Relaxed structures: WMo3S8

In WMo3S8, every S atom was replaced by O, Se or Te. Each began in the structure of WMo3S8, and the atoms and the lattice relaxed within its symmetry.

WMo3S8 (Pmm2), relaxed in r2SCAN+rVV10 (VASP):
{"group": "Pmm2", "cell": {"a": 3.175, "b": 12.436, "c": 5.5}, "sites": [["Mo", "1a", 0, 0, 0.1663], ["Mo", "1c", 0.5, 0, 0.6663], ["Mo", "1d", 0.5, 0.5, 0.3326], ["S", "2g", 0, 0.1251, 0.833], ["S", "2g", 0, 0.3745, 0.1666], ["S", "2h", 0.5, 0.1251, 0.3329], ["S", "2h", 0.5, 0.3747, 0.6675], ["W", "1b", 0, 0.5, 0.8349]]}

WMo3O8 (Pmm2), relaxed in rev-vdW-DF2 (VASP):
{"group": "Pmm2", "cell": {"a": 2.822, "b": 9.994, "c": 4.887}, "sites": [["Mo", "1a", 0, 0, 0.167], ["Mo", "1c", 0.5, 0, 0.6669], ["Mo", "1d", 0.5, 0.5, 0.3313], ["O", "2g", 0, 0.1224, 0.8336], ["O", "2g", 0, 0.3767, 0.164], ["O", "2h", 0.5, 0.1224, 0.3336], ["O", "2h", 0.5, 0.3767, 0.6687], ["W", "1b", 0, 0.5, 0.8347]]}

WMo3Te8 (Pmm2), relaxed in r2SCAN+rVV10 (VASP):
{"group": "Pmm2", "cell": {"a": 3.547, "b": 14.216, "c": 6.145}, "sites": [["Mo", "1a", 0, 0, 0.1667], ["Mo", "1c", 0.5, 0, 0.6667], ["Mo", "1d", 0.5, 0.5, 0.3324], ["Te", "2g", 0, 0.1264, 0.8334], ["Te", "2g", 0, 0.3733, 0.1669], ["Te", "2h", 0.5, 0.1263, 0.3334], ["Te", "2h", 0.5, 0.3737, 0.6663], ["W", "1b", 0, 0.5, 0.8343]]}

WMo3Se8 (Pmm2), held on the lattice of WMo3S8, relaxed in r2SCAN+rVV10 (VASP):
{"group": "Pmm2", "cell": {"a": 3.175, "b": 12.437, "c": 5.5}, "sites": [["Mo", "1a", 0, 0, 0.1666], ["Mo", "1c", 0.5, 0, 0.6666], ["Mo", "1d", 0.5, 0.5, 0.3325], ["Se", "2g", 0, 0.1359, 0.8334], ["Se", "2g", 0, 0.3636, 0.1671], ["Se", "2h", 0.5, 0.1359, 0.3333], ["Se", "2h", 0.5, 0.3638, 0.6662], ["W", "1b", 0, 0.5, 0.8343]]}

WMo3Se8 (Pmm2), held on the lattice of WMo3S8, relaxed in rev-vdW-DF2 (VASP):
{"group": "Pmm2", "cell": {"a": 3.169, "b": 12.354, "c": 5.489}, "sites": [["Mo", "1a", 0, 0, 0.1666], ["Mo", "1c", 0.5, 0, 0.6666], ["Mo", "1d", 0.5, 0.5, 0.3326], ["Se", "2g", 0, 0.1382, 0.8334], ["Se", "2g", 0, 0.3612, 0.1674], ["Se", "2h", 0.5, 0.1382, 0.3332], ["Se", "2h", 0.5, 0.3613, 0.6659], ["W", "1b", 0, 0.5, 0.8342]]}
